Computed properties of Nb2GaCl6 (C2/m)

Nb2GaCl6 was built from V2GaCl6 (C2/m) by replacing V by Nb.

Structure relaxed by r2SCAN+rVV10 in the program VASP. Relaxed separately: rev-vdW-DF2 (VASP).

Computing times, on virtual CPUs of a shared Intel Xeon server
Method | k-points | One run
r2SCAN+rVV10 (VASP) | 9×9×9 | not given
rev-vdW-DF2 (VASP) | 9×9×9 | not given
PBEsol+DMFT (w2dynamics) | 10×10×10 | 14 min on 16 CPUs
One run is the wall time to compute the 9-atom cell from scratch, at fixed geometry with those k-points, plus any analysis of its bands, orbitals and charges, which differs between methods. DMFT's k-points and times are for primitive cells, which can have fewer atoms, and one run covers its bands and all the iterations of its loop.

A machine-learned potential finds that this structure, once disturbed, distorts and gains at least 13 meV per atom. The density of states is a broadened average over interpolated bands, and can be 20% or more from the value at the Fermi level itself. A review of the runs doubts the band gap from r2SCAN+rVV10 (VASP) and rev-vdW-DF2 (VASP), as a missing or small moment may come from starting with too little spin, or none.

{"space_group": "C2/m (No. 12)", "abc_angstrom": [12.681, 3.35, 10.564], "angles": [90, 111.61, 90], "sites": [["Cl", "4i", 0.04, 0, 0.2961], ["Cl", "4i", 0.3556, 0, 0.4155], ["Cl", "4i", 0.6982, 0, 0.1457], ["Nb", "4i", 0.2979, 0, 0.6159], ["Ga", "2a", 0, 0, 0]]}

Property | Method and value
Formation energy (eV/atom) | r2SCAN+rVV10 gives −1.361, rev-vdW-DF2 gives −1.287
Volume per atom (Å³) | r2SCAN+rVV10 gives 23.18, rev-vdW-DF2 gives 23.11
Density of states at E_F (states/eV per atom) | r2SCAN+rVV10 gives 0.09, rev-vdW-DF2 gives 0.17

It has no band gap in r2SCAN+rVV10, and the states at the Fermi level are mainly Nb d. Dynamical mean-field theory (PBEsol+DMFT in w2dynamics; U = 3.1 eV and J = 0.48 eV on Nb d; a static U of 4 eV on Cl p) describes the paramagnet at 600 K. Such results depend on U and J, and some true Mott insulators stay metals. The paramagnet is a Fermi liquid. It has a mass enhancement of 1.1 and no large unscreened d moment.